Relaxed structures: In7P2Sb5

One point defect at a time was put into In7P2Sb5: P vacancy (site 1 of 2); In vacancy (site 2 of 7); Sb vacancy (site 4 of 5). The perfect cell has 28 atoms. Its lattice was held, and the atoms relaxed.

In7P2Sb5 (P1), relaxed in r2SCAN+D3(BJ)-ATM:
28
Lattice="7.43 -2.2394 0.0166 -0.0046 -8.9731 -0.0021 1.3179 -4.489 -13.353" pbc="T T T"
Sb 6.073 -11.217 -12.683
Sb 6.075 -6.731 -12.682
In 5.436 -13.46 -11.122
In 5.438 -8.973 -11.121
Sb 2.62 -8.972 -10.942
Sb 2.622 -4.486 -10.941
In 1.771 -11.215 -9.502
In 1.773 -6.729 -9.501
P 6.705 -13.458 -8.885
P 6.708 -8.972 -8.884
In 6.16 -11.215 -7.621
In 6.162 -6.728 -7.62
Sb 3.345 -11.217 -7.169
Sb 3.347 -6.73 -7.168
In 2.527 -8.973 -5.712
In 2.529 -4.487 -5.71
P 7.41 -11.214 -5.363
P 7.412 -6.728 -5.362
In 6.819 -8.97 -4.127
In 6.821 -4.484 -4.126
Sb 4.104 -8.975 -3.378
Sb 4.106 -4.488 -3.377
In 3.47 -6.731 -1.83
In 3.473 -2.244 -1.829
Sb 0.679 -6.729 -1.624
Sb 0.682 -2.242 -1.623
In 0.023 -8.971 -0.09
In 0.025 -4.485 -0.089

A neutral P vacancy (site 1 of 2) in In7P2Sb5 (P1), 28-atom cell, relaxed in r2SCAN:
27
Lattice="7.4672 -2.2526 0.0078 0.0004 -9.0093 0.0002 1.3438 -4.5045 -13.4149" pbc="T T T"
Sb 6.121 -11.216 -12.778
Sb 6.092 -6.492 -12.548
In 5.433 -8.939 -11.25
Sb 2.763 -4.551 -10.957
Sb 2.57 -9.312 -10.883
In 5.695 -13.163 -10.691
In 1.897 -6.882 -9.62
In 1.279 -11.623 -9.435
P 6.83 -9.023 -9.059
In 6.073 -11.244 -7.926
In 6.436 -6.809 -7.756
Sb 3.224 -11.267 -7.31
Sb 3.527 -6.705 -7.262
In 2.534 -8.967 -5.837
In 2.638 -4.493 -5.705
P 7.398 -11.294 -5.586
P 7.531 -6.771 -5.395
In 6.84 -9.055 -4.226
In 6.907 -4.493 -4.167
Sb 4.102 -9.007 -3.462
Sb 4.183 -4.453 -3.317
In 3.453 -6.773 -1.874
In 3.537 -2.165 -1.735
Sb 0.641 -6.771 -1.647
Sb 0.71 -2.236 -1.589
In 0.005 -9.004 -0.016
In 0.047 -4.507 -0.037

A neutral P vacancy (site 1 of 2) in In7P2Sb5 (P1), 28-atom cell, relaxed in PBEsol:
27
Lattice="7.425 -2.2387 0.0099 -0.0014 -8.9594 -0.0008 1.3312 -4.4807 -13.3419" pbc="T T T"
Sb 6.074 -11.179 -12.703
Sb 6.017 -6.399 -12.425
In 5.402 -8.889 -11.193
Sb 2.764 -4.536 -10.923
Sb 2.553 -9.332 -10.791
In 5.657 -13.019 -10.509
In 1.89 -6.865 -9.583
In 1.196 -11.657 -9.354
P 6.797 -8.974 -9.015
In 6.042 -11.193 -7.901
In 6.429 -6.737 -7.751
Sb 3.205 -11.203 -7.319
Sb 3.53 -6.653 -7.24
In 2.526 -8.919 -5.833
In 2.635 -4.453 -5.678
P 7.359 -11.235 -5.578
P 7.495 -6.73 -5.381
In 6.802 -9.003 -4.23
In 6.874 -4.469 -4.158
Sb 4.074 -8.959 -3.457
Sb 4.161 -4.411 -3.287
In 3.428 -6.737 -1.865
Sb 0.623 -6.728 -1.652
In 3.515 -2.135 -1.693
Sb 0.693 -2.221 -1.578
In 7.391 -11.183 -0.005
In 0.053 -4.486 -0.008

A neutral P vacancy (site 1 of 2) in In7P2Sb5 (P1), 28-atom cell, relaxed in r2SCAN+D3(BJ)-ATM:
27
Lattice="7.43 -2.2394 0.0166 -0.0046 -8.9731 -0.0021 1.3179 -4.489 -13.353" pbc="T T T"
Sb 6.063 -11.168 -12.713
Sb 6.026 -6.441 -12.459
In 5.383 -8.897 -11.186
Sb 2.727 -4.539 -10.912
Sb 2.53 -9.31 -10.819
In 5.628 -13.072 -10.598
In 1.872 -6.869 -9.579
In 1.23 -11.62 -9.353
P 6.78 -8.985 -9.007
In 6.033 -11.219 -7.911
In 6.425 -6.744 -7.742
Sb 3.205 -11.222 -7.277
Sb 3.52 -6.667 -7.24
In 2.52 -8.921 -5.822
In 2.626 -4.475 -5.669
P 7.353 -11.253 -5.575
P 7.488 -6.743 -5.37
In 6.795 -9.022 -4.222
In 6.875 -4.475 -4.147
Sb 4.071 -8.971 -3.45
Sb 4.163 -4.427 -3.288
In 3.428 -6.746 -1.862
Sb 0.623 -6.746 -1.656
In 3.517 -2.147 -1.708
Sb 0.698 -2.228 -1.579
In 7.412 -11.202 -0.003
In 0.046 -4.497 -0.031

A neutral In vacancy (site 2 of 7) in In7P2Sb5 (P1), 28-atom cell, relaxed in r2SCAN:
27
Lattice="7.4672 -2.2526 0.0078 0.0004 -9.0093 0.0002 1.3438 -4.5045 -13.4149" pbc="T T T"
In 8.687 -6.72 -13.338
Sb 5.981 -11.575 -12.603
Sb 5.957 -6.345 -12.519
In 5.536 -8.988 -11.312
Sb 2.972 -4.5 -11.119
Sb 2.681 -9.034 -10.985
In 1.789 -11.373 -9.577
In 1.841 -6.678 -9.613
P 6.75 -13.551 -9.145
P 6.79 -9 -9.003
In 6.321 -11.352 -7.787
In 6.279 -6.693 -7.752
Sb 3.458 -11.277 -7.248
Sb 3.422 -6.738 -7.233
In 2.551 -9.02 -5.792
In 2.55 -4.493 -5.734
P 7.466 -11.273 -5.421
P 7.455 -6.752 -5.403
In 6.854 -9.019 -4.158
In 6.863 -4.502 -4.127
Sb 4.101 -9.029 -3.407
Sb 4.106 -4.479 -3.338
In 3.502 -6.777 -1.767
In 3.48 -2.227 -1.692
Sb 0.664 -6.785 -1.606
Sb 0.609 -2.231 -1.533
In 7.35 -6.804 -0.011

A neutral In vacancy (site 2 of 7) in In7P2Sb5 (P1), 28-atom cell, relaxed in PBEsol:
27
Lattice="7.425 -2.2387 0.0099 -0.0014 -8.9594 -0.0008 1.3312 -4.4807 -13.3419" pbc="T T T"
In 8.612 -6.665 -13.222
Sb 5.905 -11.594 -12.471
Sb 5.894 -6.209 -12.361
In 5.518 -8.933 -11.268
Sb 3.041 -4.477 -11.087
Sb 2.673 -8.985 -10.939
In 1.787 -11.327 -9.551
In 1.849 -6.626 -9.574
P 6.687 -13.497 -9.194
P 6.763 -8.953 -8.969
In 6.295 -11.311 -7.788
In 6.255 -6.654 -7.734
Sb 3.444 -11.221 -7.225
Sb 3.414 -6.695 -7.191
In 2.53 -8.975 -5.771
In 2.539 -4.462 -5.686
P 7.41 -11.221 -5.415
P 7.406 -6.709 -5.382
In 6.803 -8.973 -4.158
In 6.814 -4.475 -4.102
Sb 4.065 -8.983 -3.383
Sb 4.071 -4.441 -3.281
In 3.482 -6.747 -1.718
Sb 0.647 -6.756 -1.609
In 3.452 -2.191 -1.62
Sb 0.583 -2.208 -1.506
In 7.271 -6.775 -0.002

A neutral In vacancy (site 2 of 7) in In7P2Sb5 (P1), 28-atom cell, relaxed in r2SCAN+D3(BJ)-ATM:
27
Lattice="7.43 -2.2394 0.0166 -0.0046 -8.9731 -0.0021 1.3179 -4.489 -13.353" pbc="T T T"
In 8.619 -6.687 -13.256
Sb 5.915 -11.555 -12.516
Sb 5.9 -6.293 -12.427
In 5.496 -8.952 -11.26
Sb 2.975 -4.482 -11.079
Sb 2.651 -8.998 -10.939
In 1.826 -6.645 -9.573
In 1.77 -11.335 -9.543
P 6.692 -13.498 -9.13
P 6.745 -8.96 -8.959
In 6.281 -11.311 -7.761
In 6.238 -6.661 -7.72
Sb 3.431 -11.233 -7.22
Sb 3.396 -6.707 -7.196
In 2.528 -8.985 -5.766
In 2.532 -4.471 -5.698
P 7.413 -11.228 -5.398
P 7.406 -6.719 -5.375
In 6.807 -8.981 -4.144
In 6.82 -4.48 -4.101
Sb 4.067 -8.994 -3.385
Sb 4.075 -4.458 -3.304
In 3.478 -6.753 -1.739
In 3.458 -2.212 -1.659
Sb 0.648 -6.762 -1.607
Sb 0.593 -2.221 -1.522
In 7.299 -6.778 -0.002

A neutral Sb vacancy (site 4 of 5) in In7P2Sb5 (P1), 28-atom cell, relaxed in r2SCAN:
27
Lattice="7.4672 -2.2526 0.0078 0.0004 -9.0093 0.0002 1.3438 -4.5045 -13.4149" pbc="T T T"
Sb 6.179 -11.297 -12.814
In 5.321 -13.736 -11.454
Sb 2.371 -4.515 -11.237
In 5.386 -9.293 -10.999
Sb 2.598 -8.985 -10.99
In 1.721 -11.315 -9.6
In 1.83 -6.685 -9.518
P 6.638 -13.548 -9.091
P 6.781 -9.015 -8.885
In 6.192 -11.325 -7.667
In 6.206 -6.71 -7.657
Sb 3.345 -11.262 -7.258
Sb 3.385 -6.725 -7.129
In 2.531 -9.034 -5.729
In 2.618 -4.437 -5.646
P 7.445 -11.265 -5.378
P 7.505 -6.715 -5.397
In 6.879 -8.949 -4.158
In 6.962 -4.512 -4.037
Sb 4.155 -9.029 -3.377
Sb 4.199 -4.356 -3.248
In 3.485 -6.722 -1.905
Sb 0.666 -6.784 -1.613
Sb 1.016 -2.157 -1.579
In 4.073 -2.107 -1.384
In 6.96 -2.312 -0.306
In 0.113 -4.423 -0.187

A neutral Sb vacancy (site 4 of 5) in In7P2Sb5 (P1), 28-atom cell, relaxed in PBEsol:
27
Lattice="7.425 -2.2387 0.0099 -0.0014 -8.9594 -0.0008 1.3312 -4.4807 -13.3419" pbc="T T T"
Sb 6.139 -11.237 -12.776
In 5.294 -13.723 -11.522
Sb 2.392 -4.498 -11.172
In 5.348 -9.27 -10.94
Sb 2.568 -8.925 -10.944
In 1.691 -11.251 -9.566
In 1.83 -6.642 -9.438
P 6.567 -13.503 -9.119
P 6.74 -8.968 -8.837
In 6.144 -11.291 -7.67
In 6.165 -6.671 -7.63
Sb 3.309 -11.202 -7.232
Sb 3.363 -6.68 -7.039
In 2.498 -8.999 -5.674
In 2.588 -4.385 -5.565
P 7.373 -11.211 -5.371
P 7.435 -6.673 -5.361
In 6.807 -8.912 -4.148
In 6.867 -4.478 -4.016
Sb 4.106 -9.009 -3.312
Sb 4.135 -4.196 -3.147
In 3.457 -6.64 -1.929
Sb 0.649 -6.768 -1.613
Sb 1.098 -2.174 -1.648
In 4.118 -1.985 -1.122
In 7.018 -2.385 -0.302
In 0.115 -4.386 -0.22

A neutral Sb vacancy (site 4 of 5) in In7P2Sb5 (P1), 28-atom cell, relaxed in r2SCAN+D3(BJ)-ATM:
27
Lattice="7.43 -2.2394 0.0166 -0.0046 -8.9731 -0.0021 1.3179 -4.489 -13.353" pbc="T T T"
Sb 6.127 -11.258 -12.756
In 5.277 -13.72 -11.449
Sb 2.353 -4.499 -11.186
In 5.347 -9.254 -10.949
Sb 2.57 -8.943 -10.945
In 1.697 -11.269 -9.563
In 1.814 -6.655 -9.464
P 6.58 -13.503 -9.077
P 6.734 -8.976 -8.838
In 6.144 -11.289 -7.646
In 6.164 -6.678 -7.621
Sb 3.312 -11.22 -7.227
Sb 3.358 -6.694 -7.076
In 2.507 -9.003 -5.694
In 2.596 -4.411 -5.595
P 7.389 -11.221 -5.36
P 7.451 -6.681 -5.363
In 6.829 -8.915 -4.14
In 6.906 -4.486 -4.012
Sb 4.121 -9.002 -3.344
Sb 4.163 -4.3 -3.196
In 3.466 -6.685 -1.9
Sb 0.656 -6.765 -1.613
Sb 1.015 -2.15 -1.581
In 4.05 -2.066 -1.295
In 6.934 -2.309 -0.289
In 0.111 -4.408 -0.197
